Relaxed structures: AlF3

In AlF3, a fraction x of the Al atoms was replaced by Ga. Every composition used one cell of 8 atoms with 2 of these sites, and the atoms and the lattice relaxed.

AlF3 (R-3c), relaxed in revTPSS (VASP):
{"group": "R-3c", "cell": {"a": 4.938, "c": 12.539}, "sites": [["Al", "6b", 0, 0, 0], ["F", "18e", 0, 0.4191, 0.75]]}

AlF3 (R-3c), relaxed in PBEsol+D3(BJ) (SIESTA):
{"group": "R-3c", "cell": {"a": 4.72, "c": 12.617}, "sites": [["Al", "6b", 0, 0, 0], ["F", "18e", 0, 0.3777, 0.75]]}

AlGaF6 (R-3), relaxed in PBEsol (VASP):
{"group": "R-3", "cell": {"a": 4.948, "c": 12.828}, "sites": [["Al", "3b", 0, 0, 0.5], ["F", "18f", 0.0084, 0.402, 0.2481], ["Ga", "3a", 0, 0, 0]]}

AlGaF6 (R-3), relaxed in revTPSS (VASP):
{"group": "R-3", "cell": {"a": 4.937, "c": 12.878}, "sites": [["Al", "3b", 0, 0, 0.5], ["F", "18f", 0.0087, 0.3979, 0.248], ["Ga", "3a", 0, 0, 0]]}

AlGaF6 (R-3), relaxed in PBEsol+D3(BJ) (SIESTA):
{"group": "R-3", "cell": {"a": 4.75, "c": 12.937}, "sites": [["Al", "3b", 0, 0, 0.5], ["F", "18f", 0.009, 0.6435, 0.248], ["Ga", "3a", 0, 0, 0]]}

GaF3 (R-3c), relaxed in PBEsol (VASP):
{"group": "R-3c", "cell": {"a": 4.97, "c": 13.148}, "sites": [["F", "18e", 0, 0.3802, 0.25], ["Ga", "6b", 0, 0, 0]]}

GaF3 (R-3c), relaxed in revTPSS (VASP):
{"group": "R-3c", "cell": {"a": 4.961, "c": 13.215}, "sites": [["F", "18e", 0, 0.3768, 0.75], ["Ga", "6b", 0, 0, 0]]}

GaF3 (R-3c), relaxed in PBEsol+D3(BJ) (SIESTA):
{"group": "R-3c", "cell": {"a": 4.83, "c": 13.217}, "sites": [["F", "18e", 0, 0.3532, 0.75], ["Ga", "6b", 0, 0, 0]]}
